Relaxed structures: Bi2Se2Te

Biaxial strain was applied to a sheet of Bi2Se2Te in its plane. Positive strain is tensile. Only the atoms relaxed in the strained cells.

A sheet of Bi2Se2Te, -1.6% biaxial strain in its plane, relaxed in LDA (VASP):
5
Lattice="4.1017 0 0 -2.0509 3.5522 0 0 0 20.2581" pbc="T T F"
Se 2.051 1.184 6.457
Bi 0 2.368 8
Te 0 0 10.129
Bi 2.051 1.184 12.258
Se 0 2.368 13.802

A sheet of Bi2Se2Te, -0.8% biaxial strain in its plane, relaxed in LDA (VASP):
5
Lattice="4.1351 0 0 -2.0675 3.5811 0 0 0 20.2581" pbc="T T F"
Se 2.068 1.194 6.488
Bi 0 2.387 8.013
Te 0 0 10.129
Bi 2.068 1.194 12.245
Se 0 2.387 13.77

A sheet of Bi2Se2Te, +0.8% biaxial strain in its plane, relaxed in LDA (VASP):
5
Lattice="4.2018 0 0 -2.1009 3.6389 0 0 0 20.2581" pbc="T T F"
Se 2.101 1.213 6.553
Bi 0 2.426 8.04
Te 0 0 10.129
Bi 2.101 1.213 12.218
Se 0 2.426 13.705

A sheet of Bi2Se2Te, +1.6% biaxial strain in its plane, relaxed in LDA (VASP):
5
Lattice="4.2351 0 0 -2.1176 3.6677 0 0 0 20.2581" pbc="T T F"
Se 2.118 1.223 6.586
Bi 0 2.445 8.054
Te 0 0 10.129
Bi 2.118 1.223 12.204
Se 0 2.445 13.672
